Al2PAs (R-3m)

This crystal was derived from In2PSb (R-3m; itself made from InSb by substitution) by replacing In by Al, then replacing Sb by As.

Structure relaxed by PBEsol in a DFT program. Relaxed separately: the machine-learned potential SevenNet-l3i5.

Computing times, on virtual CPUs of a shared Intel Xeon (Granite Rapids) server
Method | k-points | One run
PBEsol | 11×11×11 | 29 s on 1 CPU
r2SCAN | 11×11×11 | 52 s on 1 CPU
SevenNet-l3i5 | n/a | under 1 s on 1 CPU
One run is the wall time to compute the 4-atom cell from scratch, at fixed geometry with those k-points, plus any analysis of its bands, orbitals and charges, which differs between methods.

The density of states is a broadened average over interpolated bands, and can be 20% or more from the value at the Fermi level itself. The formation energy's elemental references include orthorhombic P. The Fermi velocity is from interpolated bands, which at times puts it 10 to 20% too low.

The crystal is trigonal (R-3m). Its primitive cell in extended XYZ format, in Å:
4
Lattice="1.8032 1.0411 6.0278 -1.8032 1.0411 6.0278 0 -2.0822 6.0278" pbc="T T T"
P 0 0 9.042
Al 0 0 4.438
Al 0 0 13.645
As 0 0 0

At 0 K, PBEsol finds no imaginary vibration at the zone centre.

Formation energy (eV/atom): PBEsol gives −0.303, SevenNet-l3i5 gives −0.283
Volume per atom (Å³): PBEsol gives 16.97, SevenNet-l3i5 gives 17.26
Bulk modulus (GPa): PBEsol gives 99, SevenNet-l3i5 gives 90
Density of states at E_F (states/eV per atom): PBEsol gives 0.32
Shear modulus (GPa): PBEsol gives 49, SevenNet-l3i5 gives 38
Debye temperature from elasticity (K): PBEsol gives 456, SevenNet-l3i5 gives 407
Highest phonon at Γ (cm⁻¹): PBEsol gives 325, SevenNet-l3i5 gives 293
Mean Fermi velocity (10⁵ m/s): PBEsol gives 8.0

It has no band gap in PBEsol.